Computed properties of TiCoGeSi (Pmn21)

This crystal was modelled from TiNiGeSi (Pmn21; itself made from NiSi by substitution) by replacing Ni by Co.

We optimised the atoms and lattice with plane-wave r2SCAN in VASP, keeping the symmetry. We then ran RPA@r2SCAN (VASP) on the result. For comparison we relaxed it with PBEsol (GPAW) and the machine-learned potential MACE-MPA-0.

Computing times, on virtual CPUs of a shared AMD EPYC server
Method | k-points | One run
r2SCAN (VASP) | 9×6×7 | not given
r2SCAN (GPAW) | 9×6×7 | 3.3 min on 8 CPUs
PBEsol (GPAW) | 9×6×7 | 2.3 min on 4 CPUs
RPA@r2SCAN (VASP) | n/a | not given
MACE-MPA-0 | n/a | under 1 s on 1 CPU
PBEsol+DMFT (w2dynamics) | 10×8×6 | not given
One run is the wall time to compute the 8-atom cell from scratch, at fixed geometry with those k-points, plus any analysis of its bands, orbitals and charges, which differs between methods. The RPA's time for a cell covers about twenty starts of its program, on the primitive cell and several k-meshes, which count as one run. DMFT's k-points and times are for primitive cells, which can have fewer atoms, and one run covers its bands and all the iterations of its loop.

The properties listed below are for a state with no moment on Co. The RPA's numerical error is about 5 meV per atom in a crystal with a clear gap and 15 in one without, or at times three times that, so it doesn't resolve smaller differences. Its formation energies count from magnetic elements whose own energies can be 0.1 to 0.2 eV per atom off. The density of states is a broadened average over interpolated bands, and can be 20% or more from the value at the Fermi level itself.

Formation energy (eV/atom): r2SCAN gives −0.347, PBEsol gives −0.485, RPA@r2SCAN gives −0.306, MACE-MPA-0 gives −0.392
Volume per atom (Å³): r2SCAN gives 13.39, PBEsol gives 13.26, MACE-MPA-0 gives 13.55
Density of states at E_F (states/eV per atom): r2SCAN gives 0.51, PBEsol gives 0.55

It has no band gap in r2SCAN, and the states at the Fermi level are mainly Co d and Ti d. Dynamical mean-field theory (PBEsol+DMFT in w2dynamics; U = 7.3 eV and J = 0.88 eV on Co d; U = 3.7 eV and J = 0.57 eV on Ti d) describes the paramagnet at 600 K. Such results depend on U and J. The paramagnet is a Fermi liquid. It has a mass enhancement of 1.2 and no large unscreened d moment.

At 0 K, MACE-MPA-0 finds it unstable, with imaginary vibration at the zone centre (down to 64i cm⁻¹).

The crystal is orthorhombic (Pmn21). Its primitive cell in POSCAR format:
TiCoGeSi
1.0
3.7856 0 0
0 5.7054 0
0 0 4.959
Si Ti Co Ge
2 2 2 2
Direct
0 0.8527 0.3404
0.5 0.1473 0.8404
0 0.4136 0.6431
0.5 0.5864 0.1431
0.5 0.0837 0.3634
0 0.9163 0.8634
0.5 0.7246 0.6531
0 0.2754 0.1531